Computed properties of Ta4Nb3W3 (Amm2)

This crystal was built from Ta2Mo3 (I4/mmm) by replacing Mo by W, then replacing 50% of the W by Nb in an ordered pattern.

How was it computed?
Our DFT code relaxed the cell in r2SCAN, with our DFT code's soft PAW datasets, plane waves to 500 eV, Gaussian smearing of 0.1 eV. A copy was also relaxed with the hybrid HSE06 (our DFT code) and PBEsol (our DFT code).

Computing times, on virtual CPUs of a shared AMD EPYC server
Method | k-points | One run
r2SCAN (our DFT code) | 7×7×7 | 3.1 min on 1 CPU
r2SCAN (VASP) | 7×7×7 | not given
PBEsol (our DFT code) | 7×7×7 | 96 s on 1 CPU
mBEEF (VASP) | 7×7×7 | not given
r2SCAN+SOC (our DFT code) | 7×7×7 | 3 min on 2 CPUs
HSE06 (our DFT code) | 7×7×7 | 3.6 min on 12 CPUs
One run is the wall time to compute the 10-atom cell from scratch, at fixed geometry with those k-points, plus any analysis of its bands, orbitals and charges, which differs between methods.

HSE06 tends to make a metal's bands too wide and its moments too large, so a GGA is often nearer to measurement. The density of states is a broadened average over interpolated bands, and can be 20% or more from the value at the Fermi level itself.

Where are the atoms?
The crystal is orthorhombic (Amm2). Its primitive cell in extended XYZ format, in Å:
10
Lattice="-3.2475 3.2475 0 -3.2448 -3.2448 0 -1.6224 -1.6224 8.1922" pbc="T T T"
Nb -1.622 -1.622 8.186
Nb -4.869 -1.621 8.191
Nb -3.245 -3.245 3.33
W -3.246 0.001 3.336
W -4.869 -1.621 4.883
W -1.622 -1.622 4.884
Ta -3.245 -3.245 6.495
Ta -3.246 0.001 6.499
Ta -4.869 -1.621 1.676
Ta -1.622 -1.622 1.673

What does the calculation predict?
Formation energy (eV/atom): r2SCAN gives −0.041, HSE06 gives −0.042, PBEsol gives −0.047
Volume per atom (Å³): r2SCAN gives 17.27, HSE06 gives 17.19, PBEsol gives 16.92
Bulk modulus (GPa): PBEsol gives 227
Density of states within 0.4 eV of E_F (states/eV per atom): r2SCAN gives 0.97, HSE06 gives 0.83, PBEsol gives 0.98

It has no band gap in r2SCAN, and the states at the Fermi level are mainly Ta d, Nb d and W d. It has none in HSE06 either. The machine-learned potential PET-MAD-S 1.6 disagrees on the bulk modulus, giving 150 GPa.

What is known of its stability?
At 0 K, PBEsol finds no imaginary vibration at the zone centre.